Relaxed structures: Sn3SeO6

Biaxial strain was applied to Sn3SeO6 in the (001) plane. Positive strain is tensile. Indices refer to the conventional cell of the ordered crystal (P-1). The atoms and the rest of the lattice relaxed, so that the only stress is the imposed one.

Sn3SeO6 (P-1), -1.6% biaxial strain in the (001) plane, relaxed in rev-vdW-DF2 (VASP):
{"group": "P-1", "cell": {"a": 5.527, "b": 7.119, "c": 8.423, "alpha": 101.64, "beta": 90.7, "gamma": 94.62}, "sites": [["O", "2i", 0.0075, 0.16, 0.6223], ["O", "2i", 0.0823, 0.4878, 0.1901], ["O", "2i", 0.228, 0.1835, 0.9574], ["O", "2i", 0.2658, 0.1799, 0.2829], ["O", "2i", 0.4409, 0.5591, 0.8468], ["O", "2i", 0.4939, 0.8256, 0.3866], ["Se", "2i", 0.2827, 0.3185, 0.1411], ["Sn", "2i", 0.2348, 0.8033, 0.1706], ["Sn", "2i", 0.2467, 0.9083, 0.6084], ["Sn", "2i", 0.265, 0.3955, 0.5961]]}

Sn3SeO6 (P-1), -0.8% biaxial strain in the (001) plane, relaxed in rev-vdW-DF2 (VASP):
{"group": "P-1", "cell": {"a": 5.572, "b": 7.176, "c": 8.348, "alpha": 101.32, "beta": 90.64, "gamma": 94.62}, "sites": [["O", "2i", 0.0073, 0.1589, 0.6216], ["O", "2i", 0.0896, 0.4927, 0.1916], ["O", "2i", 0.2259, 0.1895, 0.9563], ["O", "2i", 0.2644, 0.1835, 0.2839], ["O", "2i", 0.4386, 0.5614, 0.8478], ["O", "2i", 0.4945, 0.8266, 0.3867], ["Se", "2i", 0.2847, 0.3222, 0.1411], ["Sn", "2i", 0.2339, 0.8045, 0.17], ["Sn", "2i", 0.2471, 0.9095, 0.61], ["Sn", "2i", 0.2651, 0.3916, 0.5944]]}

Sn3SeO6 (P-1), +0.8% biaxial strain in the (001) plane, relaxed in rev-vdW-DF2 (VASP):
{"group": "P-1", "cell": {"a": 5.661, "b": 7.292, "c": 8.18, "alpha": 100.47, "beta": 90.45, "gamma": 94.62}, "sites": [["O", "2i", 0.0054, 0.1564, 0.6198], ["O", "2i", 0.1043, 0.5031, 0.1942], ["O", "2i", 0.2195, 0.2025, 0.9535], ["O", "2i", 0.2591, 0.191, 0.2861], ["O", "2i", 0.4347, 0.5678, 0.8505], ["O", "2i", 0.4962, 0.8287, 0.3872], ["Se", "2i", 0.2877, 0.3296, 0.1403], ["Sn", "2i", 0.2332, 0.8074, 0.1687], ["Sn", "2i", 0.2475, 0.9118, 0.6138], ["Sn", "2i", 0.2645, 0.3832, 0.5906]]}

Sn3SeO6 (P-1), +1.6% biaxial strain in the (001) plane, relaxed in rev-vdW-DF2 (VASP):
{"group": "P-1", "cell": {"a": 5.706, "b": 7.351, "c": 8.079, "alpha": 99.76, "beta": 90.28, "gamma": 94.62}, "sites": [["O", "2i", 0.0032, 0.1544, 0.6188], ["O", "2i", 0.1131, 0.5101, 0.1955], ["O", "2i", 0.2139, 0.2108, 0.9517], ["O", "2i", 0.2539, 0.1957, 0.2875], ["O", "2i", 0.4327, 0.5731, 0.853], ["O", "2i", 0.4976, 0.8303, 0.3874], ["Se", "2i", 0.2885, 0.3343, 0.1393], ["Sn", "2i", 0.234, 0.8106, 0.1675], ["Sn", "2i", 0.2475, 0.9123, 0.6157], ["Sn", "2i", 0.2632, 0.3782, 0.589]]}

Sn3SeO6 (P-1), +1.6% biaxial strain in the (001) plane, other dimensions held, relaxed in rev-vdW-DF2 (VASP):
{"group": "P-1", "cell": {"a": 5.706, "b": 7.35, "c": 8.27, "alpha": 101.08, "beta": 90.57, "gamma": 94.62}, "sites": [["O", "2i", 0.0066, 0.1568, 0.6197], ["O", "2i", 0.107, 0.5027, 0.1973], ["O", "2i", 0.2177, 0.2037, 0.9557], ["O", "2i", 0.2598, 0.192, 0.2852], ["O", "2i", 0.4365, 0.569, 0.8495], ["O", "2i", 0.4965, 0.8292, 0.3876], ["Se", "2i", 0.2879, 0.3291, 0.1418], ["Sn", "2i", 0.231, 0.8035, 0.1711], ["Sn", "2i", 0.248, 0.9139, 0.6124], ["Sn", "2i", 0.2659, 0.3812, 0.5906]]}
